Sr4MoWCr2O12 (I4/mmm)

This crystal was built from Sr2MoVO6 (P4/mmm) by replacing V by Cr, then replacing 50% of the Mo by W in an ordered pattern.

LDA: plane-wave DFT (VASP), gave the structure
PET-OMat-S: machine-learned potential, relaxed for itself

Computing times, on virtual CPUs of a shared server
Method | k-points | One run
LDA (VASP) | 6×6×6 | 3.5 min on 12 CPUs
SCAN (VASP) | 6×6×6 | 24 min on 16 CPUs
PET-OMat-S | n/a | under 1 s on 1 CPU
One run is the wall time to compute the 20-atom cell from scratch, at fixed geometry with those k-points, plus any analysis of its bands, orbitals and charges, which differs between methods.

A machine-learned potential finds that this structure, once disturbed, distorts and gains at least 9 meV per atom. The density of states is a broadened average over interpolated bands, and can be 20% or more from the value at the Fermi level itself. LDA often misses the gap of magnetic compounds like this one. Bulk Sr4MoWCr2O12 was computed with parallel spins. At its relaxed geometry under LDA, one antiparallel start ends about 80 meV per magnetic atom lower, so the moment, gap and stability given are not the ground state's.

The crystal is tetragonal, I4/mmm (No. 139), with a = 5.486 Å, c = 15.300 Å. Its sites are O 4e (0, 0, 0.1259), 4e (0, 0, 0.3739), 8f (1/4, 1/4, 1/4), 8h (0.249, 0.249, 0); Cr 4e (0, 0, 0.2514); Sr 8g (0, 1/2, 0.1372); W 2a (0, 0, 0); Mo 2b (0, 0, 1/2).

At 0 K, PET-OMat-S finds it unstable, with imaginary vibration at the zone centre (down to 136i cm⁻¹).

Formation energy (eV/atom): LDA gives −2.883
Spin moment per atom (μB): LDA gives 0.20
Volume per atom (Å³): LDA gives 11.51, PET-OMat-S gives 12.85
Bulk modulus (GPa): PET-OMat-S gives 150
Density of states within 0.4 eV of E_F (states/eV per atom): LDA gives 0.33

It has no band gap in LDA, and the states at the Fermi level are mainly Cr d and Mo d.